Relaxed structures: Cd4STe3

One point defect at a time was put into Cd4STe3: Cd vacancy (site 3 of 4); Te vacancy (site 1 of 3). The perfect cell has 32 atoms. Its lattice was held, and the atoms relaxed.

A neutral Cd vacancy (site 3 of 4) in Cd4STe3 (R3m), 32-atom cell, relaxed in r2SCAN:
{"group": "R3m", "cell": {"a": 9.036, "c": 44.304}, "sites": [["Cd", "3a", 0, 0, 0.2525], ["Cd", "3a", 0, 0, 0.4999], ["Cd", "3a", 0, 0, 0.7414], ["Cd", "9b", 0.0118, 0.5059, 0.0065], ["Cd", "9b", 0.1667, 0.3334, 0.8302], ["Cd", "9b", 0.1689, 0.3377, 0.0747], ["Cd", "9b", 0.1776, 0.3553, 0.5864], ["S", "3a", 0, 0, 0.6849], ["S", "9b", 0.1752, 0.3504, 0.0194], ["Te", "3a", 0, 0, 0.1878], ["Te", "3a", 0, 0, 0.4362], ["Te", "3a", 0, 0, 0.9505], ["Te", "9b", 0.1669, 0.3338, 0.7667], ["Te", "9b", 0.1687, 0.3373, 0.2743], ["Te", "9b", 0.1688, 0.3376, 0.5221]]}

A neutral Cd vacancy (site 3 of 4) in Cd4STe3 (R3m), 32-atom cell, relaxed in PBEsol:
{"group": "R3m", "cell": {"a": 8.946, "c": 43.851}, "sites": [["Cd", "3a", 0, 0, 0.2412], ["Cd", "3a", 0, 0, 0.7525], ["Cd", "3a", 0, 0, 0.9999], ["Cd", "9b", 0.0001, 0.5001, 0.9968], ["Cd", "9b", 0.0131, 0.5065, 0.5066], ["Cd", "9b", 0.1691, 0.3381, 0.5746], ["Cd", "9b", 0.1786, 0.3572, 0.0866], ["S", "3a", 0, 0, 0.1845], ["S", "9b", 0.1734, 0.3468, 0.5189], ["Te", "3a", 0, 0, 0.4518], ["Te", "3a", 0, 0, 0.6879], ["Te", "3a", 0, 0, 0.9362], ["Te", "9b", 0.167, 0.334, 0.2666], ["Te", "9b", 0.1689, 0.3378, 0.7744], ["Te", "9b", 0.169, 0.3379, 0.0223]]}

A neutral Te vacancy (site 1 of 3) in Cd4STe3 (R3m), 32-atom cell, relaxed in r2SCAN:
31
Lattice="9.0364 0 0 -4.5182 -7.8258 0 0 -5.2172 -14.7678" pbc="T T T"
Cd -4.378 -12.956 -14.69
Cd 2.393 -9.032 -14.69
Te -1.95 -11.789 -13.972
Te 4.618 -7.514 -13.972
Te 2.253 -11.729 -13.92
Te 0.016 -7.804 -13.811
Cd -2.217 -11.732 -11.096
Cd 4.534 -7.773 -11.096
Cd 6.741 -3.921 -11.066
Cd 0.024 -7.799 -10.995
Te 4.505 -10.429 -10.003
Te 0.001 -10.414 -9.935
Te 2.282 -6.495 -9.935
Te 6.784 -6.511 -9.935
Cd 2.168 -6.561 -7.076
Cd -2.311 -6.52 -7.085
Cd 8.872 -2.691 -7.103
Cd 4.482 -2.635 -7.085
S -2.37 -9.181 -6.488
S 4.469 -5.233 -6.46
S 2.116 -9.108 -6.242
S -0.064 -5.333 -6.242
Cd 1.644 -1.647 -4.07
Cd 4.655 -5.125 -3.927
Cd 1.882 -8.8 -3.61
Cd 0.086 -5.689 -3.61
Te 6.91 -3.823 -2.91
Te 4.442 -7.732 -2.813
Te 2.291 -4.006 -2.813
Cd 0.284 -7.649 -1.073
Cd 6.726 -3.929 -0.063

A neutral Te vacancy (site 1 of 3) in Cd4STe3 (R3m), 32-atom cell, relaxed in PBEsol:
31
Lattice="8.9457 0 0 -4.4729 -7.7472 0 0 -5.1648 -14.6168" pbc="T T T"
Cd -4.325 -12.824 -14.536
Cd 2.376 -8.935 -14.536
Te -1.907 -11.679 -13.836
Te 2.227 -11.613 -13.784
Te 4.577 -7.413 -13.836
Te 0.011 -7.728 -13.675
Cd -2.194 -11.615 -10.986
Cd 4.488 -7.694 -10.986
Cd 6.671 -3.883 -10.956
Cd 0.025 -7.72 -10.888
Te 4.459 -10.325 -9.906
Te 0 -10.309 -9.836
Te 2.259 -6.43 -9.834
Te 6.716 -6.447 -9.836
Cd -2.292 -6.457 -7.009
Cd 2.138 -6.5 -6.999
Cd 8.78 -2.665 -7.023
Cd 4.433 -2.611 -7.009
S -2.349 -9.091 -6.429
S 4.418 -5.184 -6.397
S 2.091 -9.02 -6.172
S -0.068 -5.281 -6.172
Cd 1.621 -1.634 -4.027
Cd 4.613 -5.071 -3.886
Cd 1.86 -8.706 -3.567
Cd 0.088 -5.638 -3.567
Te 6.85 -3.78 -2.879
Te 4.39 -7.649 -2.773
Te 2.269 -3.975 -2.773
Cd 0.289 -7.567 -1.08
Cd 6.651 -3.895 -0.062
